Relaxed structures: RbMoBr6

In RbMoBr6, every Rb atom was replaced by K or Cs. Each began in the structure of RbMoBr6, and the atoms and the lattice relaxed within its symmetry.

RbMoBr6 (R-3m), spin-polarized, relaxed in HSE06 (VASP):
{"group": "R-3m", "cell": {"a": 10.521, "c": 9.011}, "sites": [["Br", "18h", 0.1106, 0.5553, 0.3258], ["Mo", "3b", 0, 0, 0.5], ["Rb", "3a", 0, 0, 0]]}

KMoBr6 (R-3m), spin-polarized, unstable to distortion according to a learned potential, relaxed in PBEsol (VASP):
{"group": "R-3m", "cell": {"a": 9.82, "c": 8.822}, "sites": [["Br", "18h", 0.0952, 0.5476, 0.329], ["K", "3a", 0, 0, 0], ["Mo", "3b", 0, 0, 0.5]]}

KMoBr6 (R-3m), spin-polarized, unstable to distortion according to a learned potential, relaxed in HSE06 (VASP) (doubtful: it relaxed to a cell whose proportions differ from the given one's by over 8%):
{"group": "R-3m", "cell": {"a": 11.031, "c": 8.513}, "sites": [["Br", "18h", 0.1063, 0.2127, 0.6681], ["K", "3a", 0, 0, 0], ["Mo", "3b", 0, 0, 0.5]]}

CsMoBr6 (R-3m), spin-polarized, relaxed in PBEsol (VASP):
{"group": "R-3m", "cell": {"a": 9.99, "c": 9.076}, "sites": [["Br", "18h", 0.0988, 0.5494, 0.3244], ["Cs", "3a", 0, 0, 0], ["Mo", "3b", 0, 0, 0.5]]}

CsMoBr6 (R-3m), spin-polarized, relaxed in HSE06 (VASP):
{"group": "R-3m", "cell": {"a": 10.64, "c": 9.374}, "sites": [["Br", "18h", 0.1104, 0.2208, 0.6526], ["Cs", "3a", 0, 0, 0], ["Mo", "3b", 0, 0, 0.5]]}

KMoBr6 (R-3m), held on the lattice of RbMoBr6, spin-polarized, relaxed in r2SCAN (VASP):
{"group": "R-3m", "cell": {"a": 10.1, "c": 9.058}, "sites": [["Br", "18h", 0.1004, 0.5502, 0.3269], ["K", "3a", 0, 0, 0], ["Mo", "3b", 0, 0, 0.5]]}

KMoBr6 (R-3m), held on the lattice of RbMoBr6, spin-polarized, relaxed in PBEsol (VASP):
{"group": "R-3m", "cell": {"a": 9.883, "c": 8.916}, "sites": [["Br", "18h", 0.0967, 0.5483, 0.3278], ["K", "3a", 0, 0, 0], ["Mo", "3b", 0, 0, 0.5]]}

KMoBr6 (R-3m), held on the lattice of RbMoBr6, spin-polarized, relaxed in HSE06 (VASP):
{"group": "R-3m", "cell": {"a": 10.534, "c": 9.0}, "sites": [["Br", "18h", 0.1109, 0.2219, 0.6603], ["K", "3a", 0, 0, 0], ["Mo", "3b", 0, 0, 0.5]]}
